Crystal record: Pb2FeGe2O7 (P-421m)

The starting structure is that of Sr2MnSi2O7 (P-421m), with Mn replaced by Fe, Si replaced by Ge, and Sr replaced by Pb.

VASP relaxed the atoms and the lattice in PBE+U, with PBE PAW potentials (O, Fe_pv, Ge_d, Pb_d), a 520 eV cutoff, Gaussian smearing of 0.05 eV, U = 5.3 eV on Fe d and 3×3×4 k-points along the computed cell's own vectors. r2SCAN was run once at that geometry, with no U, from the same starting spins. The spins are collinear and spin–orbit coupling is left out, so no moment has an orbital part. An atom's moment is the part within a sphere round it, so the atoms' moments needn't add up to the cell's. In a test, such moments on V to Ni lay typically 0.2 to 0.4 μB from measured ordered moments. In a test, a search of spin orders like the one below ended with antiparallel spins for three in four known antiferromagnets, and with parallel ones for seven in eight ferromagnets.

Computing times, on virtual CPUs of a shared Intel Xeon server
Method | k-points | Work | Runs | Total CPU time
PBE+U (VASP) | 3×3×4 | 1 cell of 24 atoms, relaxed | 5 | 2 h
r2SCAN (VASP) | 3×3×4 | 1 cell of 24 atoms, fixed geometry | 1 | 46 min
A total includes any relaxation, mostly from another method's geometry, and further runs for band edges, spin states, other properties or references, whose cells and meshes can differ.

The PBE+U formation energy is against the pure elements, each relaxed by the same method but with no U on Fe. It includes the fitted corrections of Wang et al. (2021) that the Materials Project uses: −0.687 eV for each O and −2.256 eV for each Fe. In a test on known compounds, such values lay typically 0.05 eV per atom from measured enthalpies, and over 0.18 in one case of ten. It doesn't show whether the crystal is stable against other compounds.

The crystal is tetragonal (P-421m). Its 24-atom cell in extended XYZ format, in Å:
24
Lattice="8.4684 0 0 0 8.4684 0 0 0 5.4494" pbc="T T T"
O 0 4.234 0.807
O 4.234 0 4.642
O 5.515 1.281 1.515
O 1.281 2.953 3.935
O 2.953 7.187 1.515
O 7.187 5.515 3.935
O 4.979 2.701 4.359
O 0.745 1.534 1.09
O 3.489 5.768 4.359
O 7.723 6.935 1.09
O 5.768 4.979 1.09
O 1.534 7.723 4.359
O 2.701 3.489 1.09
O 6.935 0.745 4.359
Fe 4.234 4.234 0
Fe 0 0 0
Ge 5.441 1.207 5.219
Ge 1.207 3.027 0.231
Ge 3.027 7.261 5.219
Ge 7.261 5.441 0.231
Pb 6.94 2.706 2.774
Pb 2.706 1.529 2.676
Pb 1.529 5.763 2.774
Pb 5.763 6.94 2.676

Spin moments in μB, in the same order of atoms:
PBE+U: 0.00 0.00 0.00 0.00 0.00 0.00 0.02 −0.02 0.02 −0.02 0.02 −0.02 0.02 −0.02 3.72 −3.72 0.00 0.00 0.00 0.00 0.00 0.00 0.00 0.00
r2SCAN: 0.00 0.00 0.00 0.00 0.00 0.00 0.05 −0.05 0.05 −0.05 0.05 −0.05 0.05 −0.05 3.60 −3.60 0.00 0.00 0.00 0.00 0.00 0.00 0.00 0.00

Net spin moment of the 24-atom cell: PBE+U gives 0.00 μB, r2SCAN gives 0.00 μB
Formation energy: PBE+U gives −1.852 eV/atom
Volume: PBE+U gives 16.28 Å³ per atom

In PBE+U the state given has antiparallel spins that cancel, and a gap at the computed k-points. Its spins started with sizes of 5 μB on Fe. The crystal was first relaxed from a start with parallel spins, and one other pattern of signs was then tried at that geometry. That lay 2 meV per atom of Fe below the first state, so it was relaxed in its turn and is the one given. The first had parallel spins, with a net moment of 8.00 μB for this cell. So small a difference leaves the true order open. The relaxation kept the symmetry of the atoms and their starting spins. Any distortions of under 0.02 Å were then averaged out.